Relaxed structures: AgCu2Sn

Films of AgCu2Sn with (001) faces were cut to different thicknesses. Each has the bulk's composition, and bare surfaces. Indices refer to the conventional cell of the ordered crystal (Cmcm). On the hexagonal axes of the simpler crystal in which Cu and Ag aren't told apart, (001) is of the type {0001}. The in-plane lattice was held at the bulk's, and all atoms relaxed.

The (001) surface of AgCu2Sn (Cmcm), 4.4 Å film, relaxed in PBEsol:
8
Lattice="5.6049 -0.001 0 -2.568 4.9819 0 0 0 15.1947" pbc="T T F"
Sn 0.145 3.328 6.293
Ag 4.391 0.739 6.465
Cu 1.541 0.901 6.641
Cu 2.941 3.199 6.641
Cu 0.096 1.782 8.553
Cu 1.496 4.08 8.553
Ag -1.354 4.242 8.73
Sn 2.892 1.653 8.902

The (001) surface of AgCu2Sn (Cmcm), 6.6 Å film, relaxed in PBEsol:
12
Lattice="5.6049 -0.001 0 -2.568 4.9819 0 0 0 17.3894" pbc="T T F"
Sn 0.15 3.325 6.332
Ag 4.422 0.72 6.513
Cu 1.514 0.897 6.556
Cu 2.933 3.224 6.556
Sn 2.89 1.654 8.695
Cu 0.123 1.816 8.695
Cu 1.479 4.04 8.695
Ag -1.402 4.271 8.695
Cu 1.514 0.897 10.833
Cu 2.933 3.224 10.833
Ag 4.422 0.72 10.876
Sn 0.15 3.325 11.057

The (001) surface of AgCu2Sn (Cmcm), 8.8 Å film, relaxed in PBEsol:
16
Lattice="5.6049 -0.001 0 -2.568 4.9819 0 0 0 19.584" pbc="T T F"
Sn 0.21 3.288 6.353
Ag 4.331 0.776 6.46
Cu 1.391 0.718 6.589
Cu 3.035 3.415 6.589
Sn 2.835 1.688 8.608
Cu 0.112 1.779 8.667
Cu 1.507 4.067 8.667
Ag -1.367 4.25 8.822
Ag 4.404 0.731 10.762
Cu 1.53 0.914 10.917
Cu 2.925 3.202 10.917
Sn 0.202 3.293 10.976
Cu 0.001 1.566 12.995
Cu 1.646 4.263 12.995
Ag -1.294 4.205 13.124
Sn 2.827 1.693 13.231
